Crystal record: MgScLuGe2 (Cmmm)

MgScLuGe2 was built from MgCeLuGe2 (Cmmm; itself made from MgCe2Ge2 by substitution) by replacing Ce by Sc.

How was it computed?
VASP relaxed the cell in PBEsol, with PBE PAW potentials (Mg, Sc_sv, Ge_d, Lu), a 500 eV cutoff, Gaussian smearing of 0.1 eV. A copy was also relaxed with the machine-learned potential SevenNet-l3i5.

Computing times, on virtual CPUs of a shared server
Method | k-points | One run
PBEsol (VASP) | 4×4×7 | 2.9 min on 2 CPUs
r2SCAN (VASP) | 4×4×7 | 3.9 min on 2 CPUs
SevenNet-l3i5 | n/a | under 1 s on 1 CPU
One run is the wall time to compute the 10-atom cell from scratch, at fixed geometry with those k-points, plus any analysis of its bands, orbitals and charges, which differs between methods.

The density of states is a broadened average over interpolated bands, and can be 20% or more from the value at the Fermi level itself.

Where are the atoms?
The crystal is orthorhombic (Cmmm). Its primitive cell in extended XYZ format, in Å:
10
Lattice="4.9064 -4.9826 0 4.9064 4.9826 0 0 0 4.019" pbc="T T T"
Mg 2.453 2.491 0
Mg 2.453 -2.491 0
Ge 8.553 0 0
Ge 1.26 0 0
Ge 4.906 1.228 0
Ge 4.906 -1.228 0
Sc 3.187 0 2.009
Sc 6.626 0 2.009
Lu 4.906 3.222 2.009
Lu 4.906 -3.222 2.009

What is known of its stability?
At 0 K, SevenNet-l3i5 finds no imaginary vibration in a supercell of 20 atoms.

What does the calculation predict?
Method | Formation energy (eV/atom) | Volume per atom (Å³) | Bulk modulus (GPa) | Density of states at E_F (states/eV per atom)
PBEsol | −0.755 | 19.65 | n/a | 0.30
SevenNet-l3i5 | −0.702 | 20.46 | 76 | n/a

It has no band gap in PBEsol, and the states at the Fermi level are mainly Sc d and Lu d.